Relaxed structures: ZrCr2

In ZrCr2, every Cr atom was replaced by Fe, Co, Ni or Zn. Each began in the structure of ZrCr2, and the atoms and the lattice relaxed within its symmetry.

ZrCo2 (Fd-3m), held on the lattice of ZrCr2, spin-polarized, relaxed in PBEsol (GPAW):
{"group": "Fd-3m", "origin": 2, "cell": {"a": 7.052}, "sites": [["Co", "16d", 0, 0, 0.5], ["Zr", "8a", 0.125, 0.125, 0.125]]}
